Relaxed structures: Cs2YbCl4

Hydrostatic pressure was applied to Cs2YbCl4. The atoms and the lattice relaxed at each pressure.

Cs2YbCl4 (I4/mmm), relaxed in LDA (VASP):
{"group": "I4/mmm", "cell": {"a": 5.166, "c": 16.636}, "sites": [["Cl", "4c", 0, 0.5, 0], ["Cl", "4e", 0, 0, 0.1581], ["Cs", "4e", 0, 0, 0.3573], ["Yb", "2a", 0, 0, 0]]}

Cs2YbCl4 (I4/mmm), relaxed in N12 (VASP):
{"group": "I4/mmm", "cell": {"a": 5.306, "c": 17.24}, "sites": [["Cl", "4c", 0, 0.5, 0], ["Cl", "4e", 0, 0, 0.1549], ["Cs", "4e", 0, 0, 0.3563], ["Yb", "2a", 0, 0, 0]]}

Cs2YbCl4 (I4/mmm), at 1.5 GPa, relaxed in HSE06 (our DFT code):
{"group": "I4/mmm", "cell": {"a": 5.34, "c": 16.99}, "sites": [["Cl", "4c", 0, 0.5, 0], ["Cl", "4e", 0, 0, 0.1609], ["Cs", "4e", 0, 0, 0.3564], ["Yb", "2a", 0, 0, 0]]}

Cs2YbCl4 (I4/mmm), at 1.5 GPa, relaxed in PBEsol (our DFT code):
{"group": "I4/mmm", "cell": {"a": 5.211, "c": 16.64}, "sites": [["Cl", "4c", 0, 0.5, 0], ["Cl", "4e", 0, 0, 0.1604], ["Cs", "4e", 0, 0, 0.3573], ["Yb", "2a", 0, 0, 0]]}

Cs2YbCl4 (I4/mmm), at 1.5 GPa, relaxed in r2SCAN (our DFT code):
{"group": "I4/mmm", "cell": {"a": 5.271, "c": 16.927}, "sites": [["Cl", "4c", 0, 0.5, 0], ["Cl", "4e", 0, 0, 0.1597], ["Cs", "4e", 0, 0, 0.3567], ["Yb", "2a", 0, 0, 0]]}

Cs2YbCl4 (I4/mmm), at 1.5 GPa, relaxed in N12 (VASP):
{"group": "I4/mmm", "cell": {"a": 5.199, "c": 16.803}, "sites": [["Cl", "4c", 0, 0.5, 0], ["Cl", "4e", 0, 0, 0.1574], ["Cs", "4e", 0, 0, 0.3557], ["Yb", "2a", 0, 0, 0]]}

Cs2YbCl4 (I4/mmm), at 3 GPa, relaxed in HSE06 (our DFT code):
{"group": "I4/mmm", "cell": {"a": 5.248, "c": 16.683}, "sites": [["Cl", "4c", 0, 0.5, 0], ["Cl", "4e", 0, 0, 0.1623], ["Cs", "4e", 0, 0, 0.3567], ["Yb", "2a", 0, 0, 0]]}

Cs2YbCl4 (I4/mmm), at 3 GPa, relaxed in PBEsol (our DFT code):
{"group": "I4/mmm", "cell": {"a": 5.13, "c": 16.365}, "sites": [["Cl", "4c", 0, 0.5, 0], ["Cl", "4e", 0, 0, 0.1618], ["Cs", "4e", 0, 0, 0.3575], ["Yb", "2a", 0, 0, 0]]}

Cs2YbCl4 (I4/mmm), at 3 GPa, relaxed in r2SCAN (our DFT code):
{"group": "I4/mmm", "cell": {"a": 5.189, "c": 16.644}, "sites": [["Cl", "4c", 0, 0.5, 0], ["Cl", "4e", 0, 0, 0.1611], ["Cs", "4e", 0, 0, 0.3568], ["Yb", "2a", 0, 0, 0]]}

Cs2YbCl4 (I4/mmm), at 3 GPa, relaxed in N12 (VASP):
{"group": "I4/mmm", "cell": {"a": 5.12, "c": 16.494}, "sites": [["Cl", "4c", 0, 0.5, 0], ["Cl", "4e", 0, 0, 0.1592], ["Cs", "4e", 0, 0, 0.3559], ["Yb", "2a", 0, 0, 0]]}

Cs2YbCl4 (I4/mmm), at 4.5 GPa, relaxed in HSE06 (our DFT code) (doubtful):
{"group": "I4/mmm", "cell": {"a": 5.174, "c": 16.441}, "sites": [["Cl", "4c", 0, 0.5, 0], ["Cl", "4e", 0, 0, 0.1634], ["Cs", "4e", 0, 0, 0.3571], ["Yb", "2a", 0, 0, 0]]}

Cs2YbCl4 (I4/mmm), at 4.5 GPa, relaxed in PBEsol (our DFT code):
{"group": "I4/mmm", "cell": {"a": 5.065, "c": 16.147}, "sites": [["Cl", "4c", 0, 0.5, 0], ["Cl", "4e", 0, 0, 0.1629], ["Cs", "4e", 0, 0, 0.3577], ["Yb", "2a", 0, 0, 0]]}

Cs2YbCl4 (I4/mmm), at 4.5 GPa, relaxed in r2SCAN (our DFT code):
{"group": "I4/mmm", "cell": {"a": 5.123, "c": 16.418}, "sites": [["Cl", "4c", 0, 0.5, 0], ["Cl", "4e", 0, 0, 0.1622], ["Cs", "4e", 0, 0, 0.3569], ["Yb", "2a", 0, 0, 0]]}

Cs2YbCl4 (I4/mmm), at 4.5 GPa, relaxed in LDA (VASP):
{"group": "I4/mmm", "cell": {"a": 4.974, "c": 15.932}, "sites": [["Cl", "4c", 0, 0.5, 0], ["Cl", "4e", 0, 0, 0.1619], ["Cs", "4e", 0, 0, 0.3576], ["Yb", "2a", 0, 0, 0]]}

Cs2YbCl4 (I4/mmm), at 4.5 GPa, relaxed in N12 (VASP):
{"group": "I4/mmm", "cell": {"a": 5.056, "c": 16.263}, "sites": [["Cl", "4c", 0, 0.5, 0], ["Cl", "4e", 0, 0, 0.1605], ["Cs", "4e", 0, 0, 0.3562], ["Yb", "2a", 0, 0, 0]]}
